Trigonal PbHgS2 from first principles

This crystal was derived from PbCdSe2 (P3m1; itself made from CdS by substitution) by replacing Se by S, then replacing Cd by Hg.

The geometry is from PBEsol (GPAW, 550 eV cutoff) under symmetry constraints. Single-point runs followed with the hybrid HSE06 (VASP) and mBJ (VASP). Values from the machine-learned potential PET-OMat-S follow a separate relaxation.

Computing times, on virtual CPUs of a shared server
Method | k-points | One run
PBEsol (GPAW) | 8×8×4 | 50 s on 2 CPUs
mBJ (VASP) | 8×8×4 | not given
HSE06 (VASP) | 5×5×2 | not given
PET-OMat-S | n/a | under 1 s on 1 CPU
One run is the wall time to compute the 4-atom cell from scratch, at fixed geometry with those k-points, plus any analysis of its bands, orbitals and charges, which differs between methods.

A machine-learned potential finds that this structure, once disturbed, distorts and gains at least 41 meV per atom. Spin-orbit coupling is left out of the properties listed below, though the crystal holds Hg and Pb. The formation energy's elemental references include the S8 molecule. In PBEsol, the valence edge lies off the points of symmetry and was only roughly located, which at times puts the hole mass 10% or more off.

The crystal is trigonal (P3m1). Its primitive cell in POSCAR format:
PbHgS2
1.0
4.1909 0 0
-2.0955 3.6295 0
0 0 7.787
S Hg Pb
2 1 1
Direct
0 0 0.9054
0.6667 0.3333 0.3394
0.6667 0.3333 0.0013
0 0 0.5079

Hg has 4 S at 2.53 to 2.63 Å; Pb has 4 S at 2.75 to 3.10 Å.

Property | Method and value
Band gap (eV) | PBEsol gives 0.68, HSE06 gives 1.44, mBJ gives 1.61
Formation energy (eV/atom) | PBEsol gives −0.244, PET-OMat-S gives −0.236
Volume per atom (Å³) | PBEsol gives 29.61, PET-OMat-S gives 31.42
Harmonic-mean electron mass (m_e) | PBEsol gives 0.197, mBJ gives 0.309
Harmonic-mean hole mass (m_e) | PBEsol gives 0.64, mBJ gives 0.80
Highest TO phonon at Γ (cm⁻¹) | PET-OMat-S gives 242

In PBEsol the gap is indirect; the valence edge is mainly S p; the conduction edge is mainly Hg s and S s.

At 0 K, local-orbital LDA in the program SIESTA finds a vibration that is very soft or unstable.